Trigonal CaSmPd2As2 from first principles

CaSmPd2As2 was modelled from CaLaPd2As2 (P-3m1) by replacing La by Sm.

Method
Structure relaxed by PBEsol in the program VASP. Relaxed separately: the machine-learned potential PET-OMat-S.

Computing times, on virtual CPUs of a shared Intel Xeon server
Method | k-points | One run
PBEsol (VASP) | 10×10×5 | 8.2 min on 2 CPUs
PET-OMat-S | n/a | under 1 s on 1 CPU
One run is the wall time to compute the 6-atom cell from scratch, at fixed geometry with those k-points, plus any analysis of its bands, orbitals and charges, which differs between methods.

PBEsol: Without U the 4f levels lie too near the Fermi level. The density of states is a broadened average over interpolated bands, and can be 20% or more from the value at the Fermi level itself. The spins were started parallel, and another order may lie lower.

Structure
data_CaSmPd2As2
_symmetry_space_group_name_H-M 'P-3m1'
_symmetry_Int_Tables_number 164
_cell_length_a 4.246
_cell_length_b 4.246
_cell_length_c 7.975
_cell_angle_alpha 90
_cell_angle_beta 90
_cell_angle_gamma 120
loop_
_atom_site_label
_atom_site_fract_x
_atom_site_fract_y
_atom_site_fract_z
Ca1 0 0 0
As1 0.6667 0.3333 0.2593
Pd1 0.3333 0.6667 0.2426
Sm1 0 0 0.5

Properties
Property | PBEsol | PET-OMat-S
Formation energy (eV/atom) | −1.040 | −1.082
Spin moment per atom (μB) | 0.85 | n/a
Volume per atom (Å³) | 20.76 | 21.63
Bulk modulus (GPa) | n/a | 77
Density of states at E_F (states/eV per atom) | 1.48 | n/a

It has no band gap in PBEsol, and the states at the Fermi level are mainly Sm f. The hybrid HSE06 in the program VASP has no result, as it failed a test of convergence.

Stability
At 0 K, PET-OMat-S finds no imaginary vibration in a supercell of 24 atoms.